Orthorhombic Au2Ag2In3Sn5 from first principles

This crystal was modelled from AuAgIn4 (P4/mmm) by replacing 62.5% of the In by Sn in an ordered pattern.

How was it computed?
Structure relaxed by r2SCAN in our DFT code. Relaxed separately: PBEsol (our DFT code) and the machine-learned potential PET-MAD-S 1.6.

Computing times, on virtual CPUs of a shared AMD EPYC server
Method | k-points | One run
r2SCAN (our DFT code) | 6×6×6 | 3.1 min on 1 CPU
PBEsol (our DFT code) | 6×6×6 | 2.6 min on 1 CPU
TM (VASP) | 6×6×6 | not given
r2SCAN+SOC (our DFT code) | 6×6×6 | 2.3 min on 4 CPUs
HISS (our DFT code) | 6×6×6 | 79 s on 16 CPUs
HSE06 (our DFT code) | 6×6×6 | 76 s on 16 CPUs
PET-MAD-S 1.6 | n/a | under 1 s on 1 CPU
One run is the wall time to compute the 12-atom cell from scratch, at fixed geometry with those k-points, plus any analysis of its bands, orbitals and charges, which differs between methods.

The density of states is a broadened average over interpolated bands, and can be 20% or more from the value at the Fermi level itself.

What does the calculation predict?
Formation energy (eV/atom): r2SCAN gives −0.049, PBEsol gives −0.107, PET-MAD-S 1.6 gives −0.046
Volume per atom (Å³): r2SCAN gives 24.72, PBEsol gives 24.22, PET-MAD-S 1.6 gives 24.92
Bulk modulus (GPa): PBEsol gives 70, PET-MAD-S 1.6 gives 61
Density of states within 0.4 eV of E_F (states/eV per atom): r2SCAN gives 0.36, PBEsol gives 0.39

It has no band gap in r2SCAN. It has none in HISS or HSE06 either.

What is known of its stability?
At 0 K, r2SCAN finds no imaginary vibration at the zone centre. Its r2SCAN energy of mixing from AuAgIn4 and AuAgSn4 in the P4/mmm structure is −8 meV/atom.

Where are the atoms?
The crystal is orthorhombic (Fmm2). Its primitive cell in fractional coordinates:
a, b, c = 6.65, 6.65, 8.191 Å; α, β, γ = 113.91°, 113.91°, 90.09°
Ag 0 0.0009 0.0009
Ag 0.5009 0.5 0.0009
Sn 0.3736 0.8736 0.2471
Sn 0.8769 0.3769 0.2537
Sn 0.6237 0.1237 0.7475
Sn 0.1248 0.1248 0.7496
Sn 0.6248 0.6248 0.7496
In 0.1248 0.6248 0.7496
In 0.8758 0.8758 0.2515
In 0.3758 0.3758 0.2515
Au 0.2495 0.7495 0.499
Au 0.7496 0.2496 0.499